Relaxed structures: MgTe

Biaxial strain was applied to MgTe in the (001) plane. Positive strain is tensile. The atoms and the rest of the lattice relaxed, so that the only stress is the imposed one.

MgTe (F-43m), relaxed in optB88-vdW (SIESTA):
{"group": "F-43m", "cell": {"a": 6.519}, "sites": [["Mg", "4a", 0, 0, 0], ["Te", "4c", 0.25, 0.25, 0.25]]}

MgTe (F-43m), -0.8% biaxial strain in the (001) plane, relaxed in r2SCAN (VASP):
{"group": "I-4m2", "cell": {"a": 4.532, "c": 6.528}, "sites": [["Mg", "2a", 0, 0, 0], ["Te", "2d", 0, 0.5, 0.75]]}

MgTe (F-43m), -0.8% biaxial strain in the (001) plane, relaxed in PBEsol (VASP):
{"group": "I-4m2", "cell": {"a": 4.518, "c": 6.511}, "sites": [["Mg", "2a", 0, 0, 0], ["Te", "2d", 0, 0.5, 0.75]]}

MgTe (F-43m), -0.8% biaxial strain in the (001) plane, relaxed in optB88-vdW (SIESTA):
{"group": "I-4m2", "cell": {"a": 4.572, "c": 6.585}, "sites": [["Mg", "2a", 0, 0, 0], ["Te", "2d", 0, 0.5, 0.75]]}

MgTe (F-43m), +0.8% biaxial strain in the (001) plane, relaxed in r2SCAN (VASP):
{"group": "I-4m2", "cell": {"a": 4.605, "c": 6.391}, "sites": [["Mg", "2a", 0, 0, 0], ["Te", "2d", 0, 0.5, 0.75]]}

MgTe (F-43m), +0.8% biaxial strain in the (001) plane, relaxed in PBEsol (VASP):
{"group": "I-4m2", "cell": {"a": 4.591, "c": 6.368}, "sites": [["Mg", "2a", 0, 0, 0], ["Te", "2c", 0, 0.5, 0.25]]}

MgTe (F-43m), +0.8% biaxial strain in the (001) plane, relaxed in optB88-vdW (SIESTA):
{"group": "I-4m2", "cell": {"a": 4.646, "c": 6.453}, "sites": [["Mg", "2a", 0, 0, 0], ["Te", "2d", 0, 0.5, 0.75]]}

MgTe (F-43m), +1.6% biaxial strain in the (001) plane, relaxed in r2SCAN (VASP):
{"group": "I-4m2", "cell": {"a": 4.641, "c": 6.32}, "sites": [["Mg", "2a", 0, 0, 0], ["Te", "2d", 0, 0.5, 0.75]]}

MgTe (F-43m), +1.6% biaxial strain in the (001) plane, relaxed in PBEsol (VASP):
{"group": "I-4m2", "cell": {"a": 4.627, "c": 6.293}, "sites": [["Mg", "2a", 0, 0, 0], ["Te", "2d", 0, 0.5, 0.75]]}

MgTe (F-43m), +1.6% biaxial strain in the (001) plane, relaxed in optB88-vdW (SIESTA):
{"group": "I-4m2", "cell": {"a": 4.683, "c": 6.386}, "sites": [["Mg", "2a", 0, 0, 0], ["Te", "2d", 0, 0.5, 0.75]]}

MgTe (F-43m), +1.6% biaxial strain in the (001) plane, other dimensions held, relaxed in r2SCAN (VASP):
{"group": "I-4m2", "cell": {"a": 4.641, "c": 6.46}, "sites": [["Mg", "2a", 0, 0, 0], ["Te", "2d", 0, 0.5, 0.75]]}

MgTe (F-43m), +1.6% biaxial strain in the (001) plane, other dimensions held, relaxed in PBEsol (VASP):
{"group": "I-4m2", "cell": {"a": 4.627, "c": 6.44}, "sites": [["Mg", "2a", 0, 0, 0], ["Te", "2d", 0, 0.5, 0.75]]}

MgTe (F-43m), +1.6% biaxial strain in the (001) plane, other dimensions held, relaxed in optB88-vdW (SIESTA):
{"group": "I-4m2", "cell": {"a": 4.683, "c": 6.519}, "sites": [["Mg", "2a", 0, 0, 0], ["Te", "2d", 0, 0.5, 0.75]]}
